Relaxed structures: BaLaNiSbO6

Hydrostatic pressure was applied to BaLaNiSbO6. The atoms and the lattice relaxed at each pressure.

BaLaNiSbO6 (Cm), spin-polarized, relaxed in HSE06 (VASP):
{"group": "Cm", "cell": {"a": 9.828, "b": 5.685, "c": 5.718, "beta": 125.43}, "sites": [["Ba", "2a", 0.4995, 0.5, 0.0024], ["La", "2a", 0.4987, 0, 0.5159], ["Ni", "2a", 0.2495, 0.5, 0.2541], ["O", "2a", 0.0058, 0, 0.4605], ["O", "2a", 0.4908, 0, 0.0805], ["O", "4b", 0.2127, 0.259, 0.9428], ["O", "4b", 0.2885, 0.231, 0.535], ["Sb", "2a", 0.2491, 0, 0.752]]}

BaLaNiSbO6 (Cm), spin-polarized, relaxed in r2SCAN (VASP):
{"group": "Cm", "cell": {"a": 9.836, "b": 5.688, "c": 5.724, "beta": 125.49}, "sites": [["Ba", "2a", 0.4998, 0.5, 0.0029], ["La", "2a", 0.4985, 0, 0.5139], ["Ni", "2a", 0.2492, 0.5, 0.254], ["O", "2a", 0.0047, 0, 0.4626], ["O", "2a", 0.4921, 0, 0.0785], ["O", "4b", 0.2147, 0.2594, 0.9461], ["O", "4b", 0.2864, 0.2319, 0.5323], ["Sb", "2a", 0.2491, 0, 0.7521]]}

BaLaNiSbO6 (Cm), at 2 GPa, spin-polarized, relaxed in HSE06 (VASP):
{"group": "Cm", "cell": {"a": 9.786, "b": 5.658, "c": 5.697, "beta": 125.47}, "sites": [["Ba", "2a", 0.4997, 0.5, 0.0026], ["La", "2a", 0.4986, 0, 0.5148], ["Ni", "2a", 0.2492, 0.5, 0.2538], ["O", "2a", 0.0052, 0, 0.4607], ["O", "2a", 0.4915, 0, 0.0802], ["O", "4b", 0.2134, 0.2592, 0.9442], ["O", "4b", 0.2878, 0.2317, 0.5342], ["Sb", "2a", 0.2491, 0, 0.7521]]}

BaLaNiSbO6 (Cm), at 2 GPa, spin-polarized, relaxed in PBEsol (VASP):
{"group": "Cm", "cell": {"a": 9.751, "b": 5.629, "c": 5.686, "beta": 125.65}, "sites": [["Ba", "2a", 0.0002, 0, 0.003], ["La", "2a", 0.498, 0, 0.5135], ["Ni", "2a", 0.2486, 0.5, 0.2541], ["O", "2a", 0.0019, 0, 0.4563], ["O", "2a", 0.4951, 0, 0.0852], ["O", "4b", 0.2126, 0.2626, 0.9463], ["O", "4b", 0.2888, 0.2336, 0.5318], ["Sb", "2a", 0.2492, 0, 0.7527]]}

BaLaNiSbO6 (Cm), at 2 GPa, spin-polarized, relaxed in r2SCAN (VASP):
{"group": "Cm", "cell": {"a": 9.794, "b": 5.663, "c": 5.702, "beta": 125.52}, "sites": [["Ba", "2a", 0.4999, 0.5, 0.003], ["La", "2a", 0.4985, 0, 0.513], ["Ni", "2a", 0.249, 0.5, 0.2537], ["O", "2a", 0.0042, 0, 0.4628], ["O", "2a", 0.4928, 0, 0.078], ["O", "4b", 0.2154, 0.2595, 0.9476], ["O", "4b", 0.2857, 0.2325, 0.5315], ["Sb", "2a", 0.2491, 0, 0.7522]]}

BaLaNiSbO6 (Cm), at 4 GPa, spin-polarized, relaxed in HSE06 (VASP):
{"group": "Cm", "cell": {"a": 9.746, "b": 5.634, "c": 5.676, "beta": 125.5}, "sites": [["Ba", "2a", 0.4998, 0.5, 0.0028], ["La", "2a", 0.4985, 0, 0.5138], ["Ni", "2a", 0.249, 0.5, 0.2535], ["O", "2a", 0.0047, 0, 0.4608], ["O", "2a", 0.4921, 0, 0.0799], ["O", "4b", 0.214, 0.2593, 0.9456], ["O", "4b", 0.2872, 0.2323, 0.5335], ["Sb", "2a", 0.2492, 0, 0.7521]]}

BaLaNiSbO6 (Cm), at 4 GPa, spin-polarized, relaxed in PBEsol (VASP):
{"group": "Cm", "cell": {"a": 9.712, "b": 5.604, "c": 5.666, "beta": 125.68}, "sites": [["Ba", "2a", 0.0003, 0, 0.0033], ["La", "2a", 0.498, 0, 0.5126], ["Ni", "2a", 0.2484, 0.5, 0.2538], ["O", "2a", 0.0015, 0, 0.4565], ["O", "2a", 0.4957, 0, 0.0848], ["O", "4b", 0.2132, 0.2627, 0.9476], ["O", "4b", 0.2881, 0.2342, 0.5311], ["Sb", "2a", 0.2492, 0, 0.7527]]}

BaLaNiSbO6 (Cm), at 4 GPa, spin-polarized, relaxed in r2SCAN (VASP):
{"group": "Cm", "cell": {"a": 9.755, "b": 5.638, "c": 5.682, "beta": 125.55}, "sites": [["Ba", "2a", 0.5, 0.5, 0.0032], ["La", "2a", 0.4984, 0, 0.5121], ["Ni", "2a", 0.2489, 0.5, 0.2534], ["O", "2a", 0.0038, 0, 0.463], ["O", "2a", 0.4933, 0, 0.0777], ["O", "4b", 0.216, 0.2596, 0.9489], ["O", "4b", 0.2851, 0.2331, 0.5308], ["Sb", "2a", 0.2492, 0, 0.7522]]}

BaLaNiSbO6 (Cm), at 8 GPa, spin-polarized, relaxed in HSE06 (VASP):
{"group": "Cm", "cell": {"a": 9.674, "b": 5.588, "c": 5.639, "beta": 125.56}, "sites": [["Ba", "2a", 0.0001, 0, 0.0031], ["La", "2a", 0.4984, 0, 0.5123], ["Ni", "2a", 0.2487, 0.5, 0.253], ["O", "2a", 0.0039, 0, 0.4611], ["O", "2a", 0.4932, 0, 0.0793], ["O", "4b", 0.215, 0.2595, 0.9479], ["O", "4b", 0.2861, 0.2334, 0.5321], ["Sb", "2a", 0.2493, 0, 0.7522]]}

BaLaNiSbO6 (Cm), at 8 GPa, spin-polarized, relaxed in PBEsol (VASP):
{"group": "Cm", "cell": {"a": 9.639, "b": 5.558, "c": 5.629, "beta": 125.72}, "sites": [["Ba", "2a", 0.4995, 0.5, 0.0025], ["La", "2a", 0.0021, 0.5, 0.5153], ["Ni", "2a", 0.2518, 0, 0.757], ["O", "2a", 0.0034, 0.5, 0.0909], ["O", "2a", 0.4993, 0.5, 0.4554], ["O", "4b", 0.213, 0.2647, 0.9559], ["O", "4b", 0.2857, 0.2371, 0.5213], ["Sb", "2a", 0.2507, 0.5, 0.2541]]}

BaLaNiSbO6 (Cm), at 8 GPa, spin-polarized, relaxed in r2SCAN (VASP):
{"group": "Cm", "cell": {"a": 9.684, "b": 5.594, "c": 5.643, "beta": 125.59}, "sites": [["Ba", "2a", 0.0002, 0, 0.0034], ["La", "2a", 0.4983, 0, 0.5106], ["Ni", "2a", 0.2486, 0.5, 0.253], ["O", "2a", 0.003, 0, 0.4634], ["O", "2a", 0.4943, 0, 0.0769], ["O", "4b", 0.217, 0.2598, 0.9512], ["O", "4b", 0.284, 0.2342, 0.5295], ["Sb", "2a", 0.2493, 0, 0.7523]]}
